Relaxed structures: KRhF6

Biaxial strain was applied to KRhF6 in the (10-10) plane. Positive strain is tensile. The atoms and the rest of the lattice relaxed, so that the only stress is the imposed one.

KRhF6 (R-3), spin-polarized, relaxed in r2SCAN (VASP):
{"group": "R-3", "cell": {"a": 7.373, "c": 7.2}, "sites": [["F", "18f", 0.0622, 0.8319, 0.6519], ["K", "3a", 0, 0, 0], ["Rh", "3b", 0, 0, 0.5]]}

KRhF6 (R-3), spin-polarized, relaxed in PBEsol (VASP):
{"group": "R-3", "cell": {"a": 7.423, "c": 7.291}, "sites": [["F", "18f", 0.0669, 0.8383, 0.6515], ["K", "3a", 0, 0, 0], ["Rh", "3b", 0, 0, 0.5]]}

KRhF6 (R-3), -2% biaxial strain in the (10-10) plane, spin-polarized, relaxed in r2SCAN (VASP):
{"group": "P-1", "cell": {"a": 4.81, "b": 4.816, "c": 4.938, "alpha": 99.18, "beta": 99.04, "gamma": 97.27}, "sites": [["F", "2i", 0.1711, 0.5776, 0.2855], ["F", "2i", 0.29, 0.177, 0.5729], ["F", "2i", 0.4259, 0.7192, 0.8243], ["K", "1a", 0, 0, 0], ["Rh", "1h", 0.5, 0.5, 0.5]]}

KRhF6 (R-3), -2% biaxial strain in the (10-10) plane, spin-polarized, relaxed in PBEsol (VASP):
{"group": "P-1", "cell": {"a": 4.869, "b": 4.871, "c": 4.948, "alpha": 99.21, "beta": 99.17, "gamma": 96.63}, "sites": [["F", "2i", 0.1834, 0.2855, 0.569], ["F", "2i", 0.2789, 0.5762, 0.1828], ["F", "2i", 0.4232, 0.822, 0.7198], ["K", "1a", 0, 0, 0], ["Rh", "1h", 0.5, 0.5, 0.5]]}

KRhF6 (R-3), -1% biaxial strain in the (10-10) plane, spin-polarized, relaxed in r2SCAN (VASP):
{"group": "P-1", "cell": {"a": 4.835, "b": 4.85, "c": 4.926, "alpha": 98.59, "beta": 98.26, "gamma": 97.8}, "sites": [["F", "2i", 0.176, 0.5781, 0.2871], ["F", "2i", 0.2879, 0.1784, 0.5758], ["F", "2i", 0.4253, 0.7182, 0.8228], ["K", "1a", 0, 0, 0], ["Rh", "1h", 0.5, 0.5, 0.5]]}

KRhF6 (R-3), -1% biaxial strain in the (10-10) plane, spin-polarized, relaxed in PBEsol (VASP):
{"group": "P-1", "cell": {"a": 4.898, "b": 4.898, "c": 4.934, "alpha": 98.45, "beta": 98.45, "gamma": 97.21}, "sites": [["F", "2i", 0.1824, 0.577, 0.2811], ["F", "2i", 0.2836, 0.185, 0.5729], ["F", "2i", 0.4233, 0.7195, 0.8155], ["K", "1a", 0, 0, 0], ["Rh", "1h", 0.5, 0.5, 0.5]]}

KRhF6 (R-3), +1% biaxial strain in the (10-10) plane, spin-polarized, relaxed in r2SCAN (VASP):
{"group": "P-1", "cell": {"a": 4.843, "b": 4.926, "c": 4.928, "alpha": 98.14, "beta": 97.39, "gamma": 97.35}, "sites": [["F", "2i", 0.1801, 0.5804, 0.2902], ["F", "2i", 0.2887, 0.1839, 0.5791], ["F", "2i", 0.4234, 0.7168, 0.8209], ["K", "1a", 0, 0, 0], ["Rh", "1h", 0.5, 0.5, 0.5]]}

KRhF6 (R-3), +1% biaxial strain in the (10-10) plane, spin-polarized, relaxed in PBEsol (VASP):
{"group": "P-1", "cell": {"a": 4.925, "b": 4.957, "c": 4.959, "alpha": 98.24, "beta": 97.17, "gamma": 97.12}, "sites": [["F", "2i", 0.1896, 0.2826, 0.5773], ["F", "2i", 0.282, 0.5776, 0.1915], ["F", "2i", 0.4192, 0.8109, 0.7204], ["K", "1a", 0, 0, 0], ["Rh", "1h", 0.5, 0.5, 0.5]]}

KRhF6 (R-3), +2% biaxial strain in the (10-10) plane, spin-polarized, relaxed in r2SCAN (VASP):
{"group": "P-1", "cell": {"a": 4.843, "b": 4.96, "c": 4.961, "alpha": 98.56, "beta": 96.83, "gamma": 96.81}, "sites": [["F", "2i", 0.1821, 0.2922, 0.5809], ["F", "2i", 0.2897, 0.58, 0.1883], ["F", "2i", 0.4218, 0.8194, 0.7186], ["K", "1a", 0, 0, 0], ["Rh", "1h", 0.5, 0.5, 0.5]]}

KRhF6 (R-3), +2% biaxial strain in the (10-10) plane, spin-polarized, relaxed in PBEsol (VASP):
{"group": "P-1", "cell": {"a": 4.927, "b": 4.987, "c": 4.993, "alpha": 98.68, "beta": 96.65, "gamma": 96.5}, "sites": [["F", "2i", 0.1927, 0.2827, 0.5767], ["F", "2i", 0.2821, 0.5788, 0.1965], ["F", "2i", 0.4156, 0.808, 0.7231], ["K", "1a", 0, 0, 0], ["Rh", "1h", 0.5, 0.5, 0.5]]}

KRhF6 (R-3), +2% biaxial strain in the (10-10) plane, other dimensions held, spin-polarized, relaxed in r2SCAN (VASP):
{"group": "P-1", "cell": {"a": 4.91, "b": 4.965, "c": 4.965, "alpha": 98.42, "beta": 97.22, "gamma": 97.22}, "sites": [["F", "2i", 0.1864, 0.2897, 0.5808], ["F", "2i", 0.2882, 0.5803, 0.19], ["F", "2i", 0.4235, 0.8169, 0.7197], ["K", "1a", 0, 0, 0], ["Rh", "1h", 0.5, 0.5, 0.5]]}

KRhF6 (R-3), +2% biaxial strain in the (10-10) plane, other dimensions held, spin-polarized, relaxed in PBEsol (VASP):
{"group": "P-1", "cell": {"a": 4.951, "b": 5.007, "c": 5.007, "alpha": 98.24, "beta": 97.04, "gamma": 97.04}, "sites": [["F", "2i", 0.2013, 0.2717, 0.5782], ["F", "2i", 0.2718, 0.5792, 0.2037], ["F", "2i", 0.415, 0.7977, 0.7302], ["K", "1a", 0, 0, 0], ["Rh", "1h", 0.5, 0.5, 0.5]]}
